Computed properties of Hg2ZnS2Se (I4mm)

Hg2ZnS2Se was built from Cd2ZnS2Se (I4mm; itself made from CdS by substitution) by replacing Cd by Hg.

VASP relaxed the cell in r2SCAN, with PBE PAW potentials (S, Zn, Se, Hg), a 450 eV cutoff, Gaussian smearing of 0.1 eV. A copy was also relaxed with PBEsol (VASP), OFR2 (VASP) and LDA (GPAW).

Computing times, on virtual CPUs of a shared Intel Xeon server
Method | k-points | One run
r2SCAN (VASP) | 11×11×11 | not given
PBEsol (VASP) | 11×11×11 | not given
LDA (GPAW) | 11×11×11 | 2.8 min on 8 CPUs
OFR2 (VASP) | 11×11×11 | not given
rSCAN (GPAW) | 11×11×11 | 22 min on 8 CPUs
HSE06 (VASP) | 6×6×6 | not given
One run is the wall time to compute the 6-atom cell from scratch, at fixed geometry with those k-points, plus any analysis of its bands, orbitals and charges, which differs between methods.

A machine-learned potential finds that this structure, once disturbed, distorts and gains at least 165 meV per atom. The formation energy's elemental references include the S8 molecule. Optical values are for the mean permittivity over polarisations, from direct transitions, broadened by 0.1 eV or more, and lack excitons, local fields and phonons. They have a k-mesh of their own (18×18×18), which can leave them a few per cent off. Free electrons have Gaussian fillings of 0.2 eV here, and an assumed damping of 0.1 eV. In tests on known metals, the reflectance of orange or red light was typically 5 points off, but up to 30 in coloured ones such as copper and gold. In tests on known crystals, the index and extinction at 193 nm were typically 0.1 off, and at times 0.6. OFR2 is an orbital-free form of r2SCAN, made for metals, which takes the density's Laplacian in place of the kinetic energy density. The density of states is a broadened average over interpolated bands, and can be 20% or more from the value at the Fermi level itself.

The crystal is tetragonal (I4mm). Its primitive cell in extended XYZ format, in Å:
6
Lattice="0 -3.8553 0 -3.8553 0 0 1.9277 -1.9277 -8.4085" pbc="T T T"
S 0 -3.855 -3.049
S -1.928 -1.928 -5.593
Zn 0 -3.855 -5.481
Se 0 -3.855 -8.296
Hg -1.928 -1.928 -8.305
Hg -1.928 -1.928 -2.909

Property | r2SCAN | PBEsol | OFR2 | LDA
Formation energy (eV/atom) | −0.199 | −0.166 | −0.213 | −0.251
Volume per atom (Å³) | 20.83 | 20.07 | 20.27 | 19.41
Reflectance at 589 nm (%) | 31.8 | 36.8 | n/a | n/a
Refractive index at 589 nm | 3.43 | 3.87 | n/a | n/a
Extinction coefficient at 193 nm | 1.63 | 1.74 | n/a | n/a
Density of states at E_F (states/eV per atom) | 0.29 | 0.34 | 0.34 | 0.34

It has no band gap in r2SCAN, and the states at the Fermi level are mainly S p, Se p and Hg d. The machine-learned potential SevenNet-0 has no result, as it relaxes the parent to another structure.

At 0 K, PBEsol finds it unstable, with imaginary vibration at the zone centre (down to 117i cm⁻¹).